Relaxed structures: HfZrO4

A uniaxial stress strained HfZrO4 along [100]. Positive strain is tensile. Indices refer to the conventional cell of the ordered crystal (P21/m). On the tetragonal axes of the simpler crystal in which Zr and Hf aren't told apart, [100] is of the type <001>. The atoms and the rest of the lattice relaxed, so that the only stress is the imposed one.

HfZrO4 (P21/m), -1% uniaxial strain along [100], relaxed in PBEsol (VASP):
{"group": "P2_1/m", "cell": {"a": 5.102, "b": 3.574, "c": 7.146, "beta": 90.0}, "sites": [["Hf", "2e", 0.2489, 0.75, 0.124], ["O", "2e", 0.043, 0.25, 0.6277], ["O", "2e", 0.0462, 0.25, 0.1224], ["O", "2e", 0.4542, 0.75, 0.3734], ["O", "2e", 0.4565, 0.75, 0.8766], ["Zr", "2e", 0.251, 0.75, 0.626]]}

HfZrO4 (P21/m), -0.5% uniaxial strain along [100], relaxed in PBEsol (VASP):
{"group": "P2_1/m", "cell": {"a": 5.128, "b": 3.572, "c": 7.141, "beta": 90.0}, "sites": [["Hf", "2e", 0.2489, 0.75, 0.124], ["O", "2e", 0.0445, 0.25, 0.6277], ["O", "2e", 0.0478, 0.25, 0.1224], ["O", "2e", 0.4528, 0.75, 0.3734], ["O", "2e", 0.4549, 0.75, 0.8766], ["Zr", "2e", 0.251, 0.75, 0.626]]}

HfZrO4 (P21/m), +0.5% uniaxial strain along [100], relaxed in PBEsol (VASP):
{"group": "P2_1/m", "cell": {"a": 5.179, "b": 3.568, "c": 7.133, "beta": 90.01}, "sites": [["Hf", "2e", 0.2488, 0.75, 0.1241], ["O", "2e", 0.0474, 0.25, 0.6277], ["O", "2e", 0.0508, 0.25, 0.1223], ["O", "2e", 0.4499, 0.75, 0.3734], ["O", "2e", 0.4519, 0.75, 0.8766], ["Zr", "2e", 0.251, 0.75, 0.626]]}

HfZrO4 (P21/m), +1% uniaxial strain along [100], relaxed in PBEsol (VASP):
{"group": "P2_1/m", "cell": {"a": 5.205, "b": 3.567, "c": 7.129, "beta": 90.01}, "sites": [["Hf", "2e", 0.2488, 0.75, 0.1241], ["O", "2e", 0.0488, 0.25, 0.6277], ["O", "2e", 0.0523, 0.25, 0.1223], ["O", "2e", 0.4485, 0.75, 0.3734], ["O", "2e", 0.4504, 0.75, 0.8766], ["Zr", "2e", 0.251, 0.75, 0.6259]]}

HfZrO4 (P21/m), +1% uniaxial strain along [100], other dimensions held, relaxed in PBEsol (VASP):
{"group": "P2_1/m", "cell": {"a": 5.205, "b": 3.57, "c": 7.137, "beta": 90.01}, "sites": [["Hf", "2e", 0.2488, 0.75, 0.1241], ["O", "2e", 0.0491, 0.25, 0.6277], ["O", "2e", 0.0526, 0.25, 0.1223], ["O", "2e", 0.4482, 0.75, 0.3734], ["O", "2e", 0.4501, 0.75, 0.8766], ["Zr", "2e", 0.251, 0.75, 0.626]]}
